Relaxed structures: GdAgSe2

Hydrostatic pressure was applied to GdAgSe2. The atoms and the lattice relaxed at each pressure.

GdAgSe2 (I41md), spin-polarized, unstable to distortion according to a learned potential, relaxed in PBEsol (VASP):
{"group": "I4_1md", "cell": {"a": 5.627, "c": 12.182}, "sites": [["Ag", "4a", 0, 0, 0.7568], ["Gd", "4a", 0, 0, 0.2175], ["Se", "4a", 0, 0, 0.4524], ["Se", "4a", 0, 0, 0.9807]]}

GdAgSe2 (I41md), spin-polarized, unstable to distortion according to a learned potential, relaxed in r2SCAN (VASP):
{"group": "I4_1md", "cell": {"a": 5.706, "c": 12.367}, "sites": [["Ag", "4a", 0, 0, 0.754], ["Gd", "4a", 0, 0, 0.219], ["Se", "4a", 0, 0, 0.4516], ["Se", "4a", 0, 0, 0.983]]}

GdAgSe2 (I41md), at 1.5 GPa, spin-polarized, relaxed in PBEsol (VASP):
{"group": "I4_1md", "cell": {"a": 5.651, "c": 11.543}, "sites": [["Ag", "4a", 0, 0, 0.7268], ["Gd", "4a", 0, 0, 0.2269], ["Se", "4a", 0, 0, 0.4736], ["Se", "4a", 0, 0, 0.9802]]}

GdAgSe2 (I41md), at 3 GPa, spin-polarized, relaxed in PBEsol (VASP):
{"group": "I4_1md", "cell": {"a": 5.625, "c": 11.419}, "sites": [["Ag", "4a", 0, 0, 0.727], ["Gd", "4a", 0, 0, 0.2268], ["Se", "4a", 0, 0, 0.4749], ["Se", "4a", 0, 0, 0.9787]]}

GdAgSe2 (I41md), at 6 GPa, spin-polarized, relaxed in PBEsol (VASP):
{"group": "I4_1md", "cell": {"a": 5.573, "c": 11.232}, "sites": [["Ag", "4a", 0, 0, 0.7268], ["Gd", "4a", 0, 0, 0.2269], ["Se", "4a", 0, 0, 0.4768], ["Se", "4a", 0, 0, 0.977]]}
